Relaxed structures: MnFeSi4

In MnFeSi4, a fraction x of the Fe atoms was replaced by Os. Every composition used one cell of 12 atoms with 2 of these sites, and the atoms and the lattice relaxed.

MnFeSi4 (P4/mmm), spin-polarized, relaxed in TM (VASP):
{"group": "P4/mmm", "cell": {"a": 2.689, "c": 10.258}, "sites": [["Fe", "1b", 0, 0, 0.5], ["Mn", "1a", 0, 0, 0], ["Si", "2h", 0.5, 0.5, 0.1361], ["Si", "2h", 0.5, 0.5, 0.3634]]}

MnFeSi4 (P4/mmm), spin-polarized, relaxed in HSE06 (our DFT code):
{"group": "P4/mmm", "cell": {"a": 2.694, "c": 10.228}, "sites": [["Fe", "1b", 0, 0, 0.5], ["Mn", "1a", 0, 0, 0], ["Si", "2h", 0.5, 0.5, 0.138], ["Si", "2h", 0.5, 0.5, 0.3667]]}

Mn2FeOsSi8 (I4/mmm), relaxed in PBEsol (our DFT code):
{"group": "I4/mmm", "cell": {"a": 3.904, "c": 20.544}, "sites": [["Fe", "2b", 0, 0, 0.5], ["Mn", "4e", 0, 0, 0.249], ["Os", "2a", 0, 0, 0], ["Si", "8g", 0, 0.5, 0.0713], ["Si", "8g", 0, 0.5, 0.185]]}

Mn2FeOsSi8 (I4/mmm), relaxed in TM (VASP):
{"group": "I4/mmm", "cell": {"a": 3.893, "c": 20.569}, "sites": [["Fe", "2b", 0, 0, 0.5], ["Mn", "4e", 0, 0, 0.25], ["Os", "2a", 0, 0, 0], ["Si", "8g", 0, 0.5, 0.0716], ["Si", "8g", 0, 0.5, 0.1847]]}

Mn2FeOsSi8 (I4/mmm), relaxed in HSE06 (our DFT code):
{"group": "I4/mmm", "cell": {"a": 3.906, "c": 20.403}, "sites": [["Fe", "2b", 0, 0, 0.5], ["Mn", "4e", 0, 0, 0.2485], ["Os", "2a", 0, 0, 0], ["Si", "8g", 0, 0.5, 0.0713], ["Si", "8g", 0, 0.5, 0.186]]}

MnOsSi4 (P4/mmm), relaxed in PBEsol (our DFT code):
{"group": "P4/mmm", "cell": {"a": 2.822, "c": 10.28}, "sites": [["Mn", "1a", 0, 0, 0], ["Os", "1b", 0, 0, 0.5], ["Si", "2h", 0.5, 0.5, 0.1274], ["Si", "2h", 0.5, 0.5, 0.3545]]}

MnOsSi4 (P4/mmm), relaxed in TM (VASP):
{"group": "P4/mmm", "cell": {"a": 2.813, "c": 10.274}, "sites": [["Mn", "1a", 0, 0, 0], ["Os", "1b", 0, 0, 0.5], ["Si", "2h", 0.5, 0.5, 0.1278], ["Si", "2h", 0.5, 0.5, 0.3538]]}

MnOsSi4 (P4/mmm), relaxed in HSE06 (our DFT code):
{"group": "P4/mmm", "cell": {"a": 2.82, "c": 10.215}, "sites": [["Mn", "1a", 0, 0, 0], ["Os", "1b", 0, 0, 0.5], ["Si", "2h", 0.5, 0.5, 0.1261], ["Si", "2h", 0.5, 0.5, 0.3545]]}
